Relaxed structures: ScN

Biaxial strain was applied to ScN in the (001) plane. Positive strain is tensile. The atoms and the rest of the lattice relaxed, so that the only stress is the imposed one.

ScN (Fm-3m), +3% biaxial strain in the (001) plane, relaxed in PBEsol (VASP):
{"group": "I4/mmm", "cell": {"a": 3.257, "c": 4.41}, "sites": [["N", "2b", 0, 0, 0.5], ["Sc", "2a", 0, 0, 0]]}

ScN (Fm-3m), +4.5% biaxial strain in the (001) plane, relaxed in PBEsol (VASP):
{"group": "I4/mmm", "cell": {"a": 3.305, "c": 4.382}, "sites": [["N", "2b", 0, 0, 0.5], ["Sc", "2a", 0, 0, 0]]}

ScN (Fm-3m), +4.5% biaxial strain in the (001) plane, other dimensions held, relaxed in PBEsol (VASP):
{"group": "I4/mmm", "cell": {"a": 3.305, "c": 4.473}, "sites": [["N", "2b", 0, 0, 0.5], ["Sc", "2a", 0, 0, 0]]}
